Computed properties of TaVSe5 (I4mm)

TaVSe5 was derived from TaVO5 (I4mm; itself made from Ta2O5 by substitution) by replacing O by Se.

Method
Structure relaxed by PBEsol in the program VASP. Also run on that structure: local-orbital PBE+U (GPAW; U = 3.25 eV on V 3d).

Computing times, on virtual CPUs of a shared server
Method | k-points | One run
PBEsol (VASP) | 8×8×8 | not given
PBE+U (GPAW) | 8×8×8 | 25 min on 2 CPUs
One run is the wall time to compute the 7-atom cell from scratch, at fixed geometry with those k-points, plus any analysis of its bands, orbitals and charges, which differs between methods.

A machine-learned potential finds that this structure, once disturbed, distorts and gains at least 163 meV per atom. The density of states is a broadened average over interpolated bands, and can be 20% or more from the value at the Fermi level itself. The spins were started parallel, and another order may lie lower.

Structure
The crystal is tetragonal (I4mm). Its primitive cell in POSCAR format:
TaVSe5
1.0
-3.2906 3.2906 5.8501
3.2906 -3.2906 5.8501
3.2906 3.2906 -5.8501
Se V Ta
5 1 1
Direct
0.0047 0.0047 0
0.4934 0.0028 0
0.0028 0.4934 0
0.0028 0.0028 0.5094
0.4934 0.4934 0.4906
0.2 0.2 0
0.8031 0.8031 0

Properties
Formation energy (eV/atom): PBEsol gives −0.168
Spin moment per atom (μB): PBEsol gives 0.02, PBE+U gives 0.18
Volume per atom (Å³): PBEsol gives 36.20
Density of states at E_F (states/eV per atom): PBEsol gives 0.66, PBE+U gives 0.55

It has no band gap in PBEsol, and the states at the Fermi level are mainly V d and Se p.